Crystal record: Fe3NiPt (P2/m)

Fe3NiPt was built from Fe3Ni2 (C2/m; itself made from Fe by substitution) by making a 1 + 1 superlattice of Ni and Pt (010) planes ({110} on the underlying cubic axes).

How was it computed?
PBE: plane-wave DFT, gave the structure
r2SCAN: meta-GGA DFT, at the PBE geometry

Computing times, on virtual CPUs of a shared Intel Xeon (Granite Rapids) server
Method | k-points | One run
PBE | 13×6×5 | 1.8 min on 6 CPUs
r2SCAN | 13×6×5 | 93 s on 8 CPUs
One run is the wall time to compute the 10-atom cell from scratch, at fixed geometry with those k-points, plus any analysis of its bands, orbitals and charges, which differs between methods.

The density of states is a broadened average over interpolated bands, and can be 20% or more from the value at the Fermi level itself. Bulk Fe3NiPt (1 + 1 superlattice) was computed with parallel spins. At its relaxed geometry under PBE, the lower of two antiparallel starts ends about 25 meV per magnetic atom higher, and no other order was tried.

Where are the atoms?
The crystal is monoclinic (P2/m). Its primitive cell in POSCAR format:
Fe3NiPt
1.0
0 0 -2.6323
1.8868 -6.1074 0
-7.8671 -0.0423 0
Fe Pt Ni
6 2 2
Direct
0 0.1027 0.3163
0.5 0.6052 0.7974
0 0.5 0.5
0.5 0 0
0 0.8973 0.6837
0.5 0.3948 0.2026
0 0.2894 0.8912
0 0.7106 0.1088
0.5 0.7973 0.4082
0.5 0.2027 0.5918

What does the calculation predict?
Property | Method and value
Formation energy (eV/atom) | PBE gives −0.045
Spin moment per atom (μB) | PBE gives 1.81, r2SCAN gives 1.98
Volume per atom (Å³) | PBE gives 12.67
Density of states within 0.4 eV of E_F (states/eV per atom) | PBE gives 0.95, r2SCAN gives 0.75

It has no band gap in PBE, and the states at the Fermi level are mainly Fe d. The machine-learned potential MACE-MPA-0 has no result, as it relaxes the crystal to another structure. The force field EAM has no result, as it relaxes the crystal to another structure.